Relaxed structures: B6P

Hydrostatic pressure was applied to B6P. The atoms and the lattice relaxed at each pressure.

B6P (R-3m), relaxed in WC (SIESTA):
{"group": "R-3m", "cell": {"a": 6.022, "c": 11.925}, "sites": [["B", "18h", 0.0208, 0.5104, 0.6952], ["B", "18h", 0.1044, 0.2089, 0.882], ["P", "6c", 0, 0, 0.4057]]}

B6P (R-3m), at 1.5 GPa, relaxed in LDA (Quantum ESPRESSO):
{"group": "R-3m", "cell": {"a": 5.92, "c": 11.676}, "sites": [["B", "18h", 0.0225, 0.5113, 0.695], ["B", "18h", 0.1042, 0.2084, 0.8824], ["P", "6c", 0, 0, 0.4049]]}

B6P (R-3m), at 1.5 GPa, relaxed in WC (SIESTA):
{"group": "R-3m", "cell": {"a": 6.008, "c": 11.891}, "sites": [["B", "18h", 0.0207, 0.5103, 0.6952], ["B", "18h", 0.1044, 0.2088, 0.8819], ["P", "6c", 0, 0, 0.4057]]}

B6P (R-3m), at 3 GPa, relaxed in LDA (Quantum ESPRESSO):
{"group": "R-3m", "cell": {"a": 5.908, "c": 11.644}, "sites": [["B", "18h", 0.0224, 0.5112, 0.695], ["B", "18h", 0.1042, 0.2083, 0.8823], ["P", "6c", 0, 0, 0.4049]]}

B6P (R-3m), at 3 GPa, relaxed in WC (SIESTA):
{"group": "R-3m", "cell": {"a": 5.995, "c": 11.857}, "sites": [["B", "18h", 0.0206, 0.5103, 0.6952], ["B", "18h", 0.1043, 0.2087, 0.8818], ["P", "6c", 0, 0, 0.4056]]}

B6P (R-3m), at 4.5 GPa, relaxed in PBE (VASP):
{"group": "R-3m", "cell": {"a": 5.953, "c": 11.753}, "sites": [["B", "18h", 0.0222, 0.5111, 0.6951], ["B", "18h", 0.1044, 0.2088, 0.8823], ["P", "6c", 0, 0, 0.4051]]}

B6P (R-3m), at 4.5 GPa, relaxed in LDA (Quantum ESPRESSO):
{"group": "R-3m", "cell": {"a": 5.896, "c": 11.614}, "sites": [["B", "18h", 0.0223, 0.5112, 0.695], ["B", "18h", 0.1041, 0.2082, 0.8822], ["P", "6c", 0, 0, 0.4049]]}

B6P (R-3m), at 4.5 GPa, relaxed in WC (SIESTA):
{"group": "R-3m", "cell": {"a": 5.982, "c": 11.825}, "sites": [["B", "18h", 0.0205, 0.5102, 0.6951], ["B", "18h", 0.1043, 0.2086, 0.8817], ["P", "6c", 0, 0, 0.4056]]}
